Relaxed structures: Ti2InN

In Ti2InN, one Ti atom in 16 was replaced by Ba or Er. All runs used one cell of 32 atoms, in which the atoms and the lattice relaxed.

Ba substituting for Ti in Ti2InN (P63/mmc), 1 in 16, relaxed in PBEsol:
{"group": "P3m1", "cell": {"a": 6.222, "c": 14.229}, "sites": [["Ba", "1a", 0, 0, 0.6018], ["In", "1a", 0, 0, 0.2477], ["In", "1c", "2/3", "1/3", 0.7436], ["In", "3d", 0.003, 0.5015, 0.2458], ["In", "3d", 0.1764, 0.3529, 0.7697], ["N", "1b", "1/3", "2/3", 0.0066], ["N", "1b", "1/3", "2/3", 0.4943], ["N", "3d", 0.3314, 0.1657, 0.0058], ["N", "3d", 0.3539, 0.1769, 0.4826], ["Ti", "1a", 0, 0, 0.9297], ["Ti", "1c", "2/3", "1/3", 0.0811], ["Ti", "1c", "2/3", "1/3", 0.4064], ["Ti", "3d", 0.1661, 0.3322, 0.0803], ["Ti", "3d", 0.1676, 0.3351, 0.4145], ["Ti", "3d", 0.5012, 0.0023, 0.933], ["Ti", "3d", 0.5022, 0.0044, 0.5646]]}

Ba substituting for Ti in Ti2InN (P63/mmc), 1 in 16, relaxed in r2SCAN:
{"group": "P3m1", "cell": {"a": 6.271, "c": 14.33}, "sites": [["Ba", "1a", 0, 0, 0.602], ["In", "1a", 0, 0, 0.2478], ["In", "1c", "2/3", "1/3", 0.7437], ["In", "3d", 0.0032, 0.5016, 0.2458], ["In", "3d", 0.177, 0.354, 0.7695], ["N", "1b", "1/3", "2/3", 0.0067], ["N", "1b", "1/3", "2/3", 0.4945], ["N", "3d", 0.3311, 0.1655, 0.0056], ["N", "3d", 0.3553, 0.1777, 0.4826], ["Ti", "1a", 0, 0, 0.9286], ["Ti", "1c", "2/3", "1/3", 0.0814], ["Ti", "1c", "2/3", "1/3", 0.4065], ["Ti", "3d", 0.1659, 0.3319, 0.0805], ["Ti", "3d", 0.1676, 0.3352, 0.4145], ["Ti", "3d", 0.5011, 0.0023, 0.9328], ["Ti", "3d", 0.502, 0.0039, 0.5649]]}

Ba substituting for Ti in Ti2InN (P63/mmc), 1 in 16, relaxed in HSE06:
{"group": "P3m1", "cell": {"a": 6.247, "c": 14.272}, "sites": [["Ba", "1a", 0, 0, 0.6009], ["In", "1a", 0, 0, 0.248], ["In", "1c", "2/3", "1/3", 0.7438], ["In", "3d", 0.0033, 0.5017, 0.2456], ["In", "3d", 0.1762, 0.3523, 0.7693], ["N", "1b", "1/3", "2/3", 0.0067], ["N", "1b", "1/3", "2/3", 0.4952], ["N", "3d", 0.331, 0.1655, 0.0056], ["N", "3d", 0.3565, 0.1782, 0.4827], ["Ti", "1a", 0, 0, 0.9298], ["Ti", "1c", "2/3", "1/3", 0.0803], ["Ti", "1c", "2/3", "1/3", 0.4067], ["Ti", "3d", 0.1659, 0.3318, 0.0795], ["Ti", "3d", 0.168, 0.336, 0.4152], ["Ti", "3d", 0.5013, 0.0026, 0.9336], ["Ti", "3d", 0.502, 0.004, 0.5647]]}

Er substituting for Ti in Ti2InN (P63/mmc), 1 in 16, spin-polarized, relaxed in PBEsol:
{"group": "P3m1", "cell": {"a": 6.186, "c": 13.906}, "sites": [["Er", "1a", 0, 0, 0.5899], ["In", "1a", 0, 0, 0.2491], ["In", "1c", "2/3", "1/3", 0.748], ["In", "3d", 0.0006, 0.5003, 0.2482], ["In", "3d", 0.1719, 0.3438, 0.757], ["N", "1b", "1/3", "2/3", 0.0021], ["N", "1b", "1/3", "2/3", 0.4982], ["N", "3d", 0.3325, 0.1662, 0.0016], ["N", "3d", 0.3431, 0.1716, 0.4938], ["Ti", "1a", 0, 0, 0.9237], ["Ti", "1c", "2/3", "1/3", 0.0788], ["Ti", "1c", "2/3", "1/3", 0.4164], ["Ti", "3d", 0.1664, 0.3327, 0.0785], ["Ti", "3d", 0.1676, 0.3352, 0.4191], ["Ti", "3d", 0.5001, 0.0001, 0.5738], ["Ti", "3d", 0.5003, 0.0007, 0.9258]]}

Er substituting for Ti in Ti2InN (P63/mmc), 1 in 16, spin-polarized, relaxed in r2SCAN:
{"group": "P3m1", "cell": {"a": 6.224, "c": 14.028}, "sites": [["Er", "1a", 0, 0, 0.5904], ["In", "1a", 0, 0, 0.2493], ["In", "1c", "2/3", "1/3", 0.7477], ["In", "3d", 0.0007, 0.5004, 0.2483], ["In", "3d", 0.1722, 0.3443, 0.7571], ["N", "1b", "1/3", "2/3", 0.002], ["N", "1b", "1/3", "2/3", 0.4982], ["N", "3d", 0.3325, 0.1662, 0.0016], ["N", "3d", 0.3437, 0.1718, 0.4938], ["Ti", "1a", 0, 0, 0.9229], ["Ti", "1c", "2/3", "1/3", 0.0795], ["Ti", "1c", "2/3", "1/3", 0.4161], ["Ti", "3d", 0.0002, 0.5001, 0.5741], ["Ti", "3d", 0.1663, 0.3326, 0.079], ["Ti", "3d", 0.1678, 0.3356, 0.4189], ["Ti", "3d", 0.5005, 0.0009, 0.9253]]}

Er substituting for Ti in Ti2InN (P63/mmc), 1 in 16, spin-polarized, relaxed in HSE06 (doubtful):
{"group": "P3m1", "cell": {"a": 6.219, "c": 13.965}, "sites": [["Er", "1a", 0, 0, 0.5909], ["In", "1a", 0, 0, 0.2493], ["In", "1c", "2/3", "1/3", 0.7477], ["In", "3d", 0.0009, 0.5005, 0.2479], ["In", "3d", 0.1724, 0.3448, 0.758], ["N", "1b", "1/3", "2/3", 0.0024], ["N", "1b", "1/3", "2/3", 0.4987], ["N", "3d", 0.332, 0.166, 0.0017], ["N", "3d", 0.3459, 0.1729, 0.4928], ["Ti", "1a", 0, 0, 0.9245], ["Ti", "1c", "2/3", "1/3", 0.078], ["Ti", "1c", "2/3", "1/3", 0.4157], ["Ti", "3d", 0.1662, 0.3324, 0.0775], ["Ti", "3d", 0.168, 0.336, 0.4196], ["Ti", "3d", 0.5002, 0.0003, 0.5727], ["Ti", "3d", 0.5005, 0.0011, 0.9273]]}
